Relaxed structures: Fe4PdNi7

One point defect at a time was put into Fe4PdNi7: Fe vacancy (next to 3 Fe and 9 Ni); Ni vacancy (site 1 of 4). The perfect cell has 24 atoms. Its lattice was held, and the atoms relaxed.

A neutral Fe vacancy (next to 3 Fe and 9 Ni) in Fe4PdNi7 (P-1), 24-atom cell, spin-polarized, relaxed in r2SCAN:
23
Lattice="4.3982 5.0317 0.0481 4.4191 -5.042 0.044 -2.2896 1.2749 -6.1961" pbc="T T T"
Ni -0.112 0.034 -6.17
Ni 2.093 1.294 -6.135
Ni 4.308 2.493 -6.11
Fe 2.882 -2.51 -4.093
Ni 0.67 -1.311 -4.112
Ni 2.861 0.037 -4.057
Fe 5.052 1.181 -4.098
Ni 5.027 -1.306 -4.002
Fe 0.667 1.15 -4.039
Fe 2.85 2.548 -4.048
Ni 2.86 5.071 -4.035
Ni 3.67 1.283 -2.059
Ni 1.488 2.482 -2.086
Ni 5.877 2.471 -2.057
Ni 3.665 -3.75 -2.043
Fe 3.528 -1.139 -2.026
Fe 5.898 -0.046 -1.962
Fe 3.826 3.883 -2.05
Ni 4.428 -5.013 0.039
Pd 4.418 -2.5 0.011
Ni 6.625 -1.245 0.029
Ni 2.201 1.192 0.022
Pd 4.389 2.532 0.046

A neutral Fe vacancy (next to 3 Fe and 9 Ni) in Fe4PdNi7 (P-1), 24-atom cell, spin-polarized, relaxed in PBEsol:
23
Lattice="4.3304 5.0134 0.001 4.3357 -5.0104 0.0046 -2.1884 1.2699 -6.1268" pbc="T T T"
Ni 2.117 1.285 -6.121
Ni 4.301 2.484 -6.106
Fe 2.894 -2.49 -4.069
Ni 0.705 -1.282 -4.056
Ni 2.864 0.049 -4.054
Fe 5.032 1.216 -4.11
Ni 4.997 -1.272 -4.035
Fe 0.709 1.178 -4.026
Fe 2.864 2.529 -4.04
Ni 2.87 5.05 -4.036
Ni 3.622 -3.751 -2.066
Fe 3.481 -1.158 -2.061
Ni 3.613 1.256 -2.086
Ni 1.473 2.511 -2.083
Ni 5.794 2.474 -2.091
Fe 3.729 3.845 -2.076
Fe 5.787 -0.023 -2.016
Ni 4.345 -4.992 -0.006
Pd 4.334 -2.492 -0.02
Ni 2.145 -1.218 0.001
Ni 6.501 -1.219 -0.018
Ni 2.158 1.191 -0.003
Pd 4.32 2.517 -0.003

A neutral Ni vacancy (site 1 of 4) in Fe4PdNi7 (P-1), 24-atom cell, spin-polarized, relaxed in r2SCAN:
{"group": "P-1", "cell": {"a": 6.683, "b": 6.705, "c": 6.728, "alpha": 111.89, "beta": 95.04, "gamma": 97.61}, "sites": [["Fe", "2i", 0.1634, 0.8341, 0.6646], ["Fe", "2i", 0.2113, 0.2798, 0.3138], ["Fe", "2i", 0.2815, 0.2136, 0.6697], ["Fe", "2i", 0.3383, 0.6691, 0.3311], ["Ni", "1e", 0.5, 0.5, 0], ["Ni", "2i", 0.0328, 0.4536, 0.6587], ["Ni", "2i", 0.0838, 0.9224, 0.3408], ["Ni", "2i", 0.1305, 0.3781, 0.0015], ["Ni", "2i", 0.3775, 0.1303, 0.993], ["Ni", "2i", 0.4114, 0.5762, 0.6583], ["Ni", "2i", 0.4624, 0.0474, 0.3419], ["Pd", "2i", 0.2382, 0.7624, 0.998]]}

A neutral Ni vacancy (site 1 of 4) in Fe4PdNi7 (P-1), 24-atom cell, spin-polarized, relaxed in PBEsol:
{"group": "P-1", "cell": {"a": 6.625, "b": 6.626, "c": 6.629, "alpha": 111.19, "beta": 94.07, "gamma": 98.31}, "sites": [["Fe", "2i", 0.1685, 0.8343, 0.6596], ["Fe", "2i", 0.2066, 0.2806, 0.3176], ["Fe", "2i", 0.2855, 0.2114, 0.6686], ["Fe", "2i", 0.3356, 0.6674, 0.3332], ["Ni", "1e", 0.5, 0.5, 0], ["Ni", "2i", 0.0365, 0.4543, 0.6588], ["Ni", "2i", 0.0807, 0.921, 0.3386], ["Ni", "2i", 0.131, 0.375, 0.0006], ["Ni", "2i", 0.3748, 0.1306, 0.9955], ["Ni", "2i", 0.4144, 0.5762, 0.6579], ["Ni", "2i", 0.4593, 0.0459, 0.3408], ["Pd", "2i", 0.2398, 0.7602, 0.9975]]}
